Crystal record: Cu2AlGaBr8 (C2)

Cu2AlGaBr8 was modelled from LiGaI4 (I-4) by replacing I by Br, then replacing Li by Cu, then replacing 50% of the Ga by Al in an ordered pattern.

Method
We optimised the atoms and lattice with plane-wave PBEsol in VASP, keeping the symmetry. We then ran G0W0@HSE06 (VASP) on the result.

Computing times, on virtual CPUs of a shared Intel Xeon server
Method | k-points | One run
PBEsol (VASP) | 4×4×3 | 3.3 min on 2 CPUs
r2SCAN (VASP) | 4×4×3 | 3.1 min on 12 CPUs
MN12-L (VASP) | 4×4×3 | 26 min on 8 CPUs
revM06 (VASP) | 2×2×2 | 4.2 min on 8 CPUs
HSE06 (VASP) | 2×2×2 | 3.6 min on 8 CPUs
G0W0@HSE06 (VASP) | 2×2×1 | 24 min on 16 CPUs
evGW0@r2SCAN (VASP) | 2×2×1 | 14 min on 16 CPUs
One run is the wall time to compute the 12-atom cell from scratch, at fixed geometry with those k-points, plus any analysis of its bands, orbitals and charges, which differs between methods.

The G0W0@HSE06 gap is rough, as its basis and k-mesh aren't fully converged. The formation energy's elemental references include the Br2 molecule. Optical values are for the mean permittivity over polarisations, from direct transitions, broadened by 0.1 eV or more, and lack excitons, local fields and phonons. They have a k-mesh of their own (6×6×4), which can leave them a few per cent off. For G0W0@HSE06 they come from the transitions of PBEsol, all moved by the difference between the direct gaps, which can jump by a few tenths of an eV where that gap changes its k-point or its bands. The onset of absorption is not the band gap. In tests on known crystals, it was typically 23% too low in PBEsol and 8% too low in r2SCAN.

Structure
The crystal is monoclinic (C2). Its primitive cell in POSCAR format:
Cu2AlGaBr8
1.0
-2.8724 2.8716 -5.2342
2.8724 -2.8716 -5.2342
-5.7438 -5.7421 0
Cu Al Ga Br
2 1 1 8
Direct
0.996 0.0037 0.9993
0.5037 0.496 0.5007
0.4992 0.9992 0.75
0.0009 0.5009 0.25
0.3738 0.8751 0.9868
0.8763 0.3717 0.49
0.8611 0.8871 0.7488
0.3674 0.3877 0.2495
0.3751 0.8738 0.5132
0.8717 0.3763 0.01
0.3871 0.3611 0.7512
0.8877 0.8674 0.2505

Properties
Property | Method and value
Band gap (eV) | PBEsol gives 1.89, G0W0@HSE06 gives 4.39
Formation energy (eV/atom) | PBEsol gives −0.882
Volume per atom (Å³) | PBEsol gives 28.78
Onset of strong absorption (10 per μm), in eV | PBEsol gives 4.14, G0W0@HSE06 gives 4.85

In PBEsol the gap is direct in this ordered cell; the valence edge is mainly Cu d and Br p; the conduction edge is mainly Br p and Ga s. The self-consistent evGW0@r2SCAN in the program VASP gives a band gap of 4.13 eV. The machine-learned potential PET-OMat-S disagrees on the volume per atom, giving 32.44 Å³. Local-orbital LDA in the program SIESTA disagrees on the volume per atom, giving 25.76 Å³.

Stability
At 0 K, the machine-learned potential PET-OMat-S finds no imaginary vibration in a supercell of 48 atoms.